Relaxed structures: NbMoSe4

A uniaxial stress strained NbMoSe4 along [11-20]. Positive strain is tensile. The atoms and the rest of the lattice relaxed, so that the only stress is the imposed one.

NbMoSe4 (P-3m1), -1% uniaxial strain along [11-20], relaxed in r2SCAN+D3(BJ) (VASP):
{"group": "C2/m", "cell": {"a": 5.87, "b": 3.346, "c": 25.827, "beta": 90.0}, "sites": [["Mo", "4i", 0.1669, 0.5, 0.1242], ["Nb", "4i", 0.1665, 0.5, 0.6258], ["Se", "4i", 0.1656, 0.5, 0.8125], ["Se", "4i", 0.1657, 0.5, 0.9391], ["Se", "4i", 0.1657, 0.5, 0.3086], ["Se", "4i", 0.1657, 0.5, 0.4397]]}

NbMoSe4 (P-3m1), -1% uniaxial strain along [11-20], relaxed in rev-vdW-DF2 (VASP):
{"group": "C2/m", "cell": {"a": 5.862, "b": 3.341, "c": 25.844, "beta": 90.0}, "sites": [["Mo", "4i", 0.1671, 0.5, 0.1244], ["Nb", "4i", 0.1667, 0.5, 0.6261], ["Se", "4i", 0.1654, 0.5, 0.8115], ["Se", "4i", 0.1655, 0.5, 0.9396], ["Se", "4i", 0.1656, 0.5, 0.3076], ["Se", "4i", 0.1656, 0.5, 0.4403]]}

NbMoSe4 (P-3m1), -2% uniaxial strain along [11-20], relaxed in r2SCAN+D3(BJ) (VASP):
{"group": "C2/m", "cell": {"a": 5.886, "b": 3.312, "c": 25.867, "beta": 90.01}, "sites": [["Mo", "4i", 0.1675, 0.5, 0.1243], ["Nb", "4i", 0.1665, 0.5, 0.6259], ["Se", "4i", 0.1643, 0.5, 0.8123], ["Se", "4i", 0.1644, 0.5, 0.939], ["Se", "4i", 0.1646, 0.5, 0.3084], ["Se", "4i", 0.1647, 0.5, 0.4397]]}

NbMoSe4 (P-3m1), -2% uniaxial strain along [11-20], relaxed in rev-vdW-DF2 (VASP):
{"group": "C2/m", "cell": {"a": 5.878, "b": 3.308, "c": 25.89, "beta": 90.01}, "sites": [["Mo", "4i", 0.1674, 0.5, 0.1245], ["Nb", "4i", 0.1666, 0.5, 0.6261], ["Se", "4i", 0.1643, 0.5, 0.8114], ["Se", "4i", 0.1643, 0.5, 0.9396], ["Se", "4i", 0.1645, 0.5, 0.3075], ["Se", "4i", 0.1646, 0.5, 0.4404]]}

NbMoSe4 (P-3m1), -3% uniaxial strain along [11-20], relaxed in r2SCAN+D3(BJ) (VASP):
{"group": "C2/m", "cell": {"a": 5.902, "b": 3.278, "c": 25.901, "beta": 90.01}, "sites": [["Mo", "4i", 0.168, 0.5, 0.1244], ["Nb", "4i", 0.1665, 0.5, 0.6259], ["Se", "4i", 0.1631, 0.5, 0.8122], ["Se", "4i", 0.1632, 0.5, 0.939], ["Se", "4i", 0.1636, 0.5, 0.3084], ["Se", "4i", 0.1636, 0.5, 0.4398]]}

NbMoSe4 (P-3m1), -3% uniaxial strain along [11-20], relaxed in rev-vdW-DF2 (VASP):
{"group": "C2/m", "cell": {"a": 5.893, "b": 3.274, "c": 25.937, "beta": 90.02}, "sites": [["Mo", "4i", 0.1679, 0.5, 0.1245], ["Nb", "4i", 0.1668, 0.5, 0.626], ["Se", "4i", 0.1629, 0.5, 0.8114], ["Se", "4i", 0.1631, 0.5, 0.9397], ["Se", "4i", 0.1632, 0.5, 0.3075], ["Se", "4i", 0.1633, 0.5, 0.4406]]}

NbMoSe4 (P-3m1), -3% uniaxial strain along [11-20], other dimensions held, relaxed in r2SCAN+D3(BJ) (VASP):
{"group": "C2/m", "cell": {"a": 5.854, "b": 3.278, "c": 25.795, "beta": 90.0}, "sites": [["Mo", "4i", 0.1678, 0.5, 0.8756], ["Nb", "4i", 0.1668, 0.5, 0.3741], ["Se", "4i", 0.1637, 0.5, 0.0606], ["Se", "4i", 0.1637, 0.5, 0.1882], ["Se", "4i", 0.1639, 0.5, 0.5598], ["Se", "4i", 0.164, 0.5, 0.6921]]}

NbMoSe4 (P-3m1), -3% uniaxial strain along [11-20], other dimensions held, relaxed in rev-vdW-DF2 (VASP):
{"group": "C2/m", "cell": {"a": 5.846, "b": 3.274, "c": 25.8, "beta": 90.0}, "sites": [["Mo", "4i", 0.1677, 0.5, 0.8754], ["Nb", "4i", 0.1662, 0.5, 0.374], ["Se", "4i", 0.1636, 0.5, 0.0599], ["Se", "4i", 0.1636, 0.5, 0.1892], ["Se", "4i", 0.1644, 0.5, 0.5589], ["Se", "4i", 0.1644, 0.5, 0.693]]}
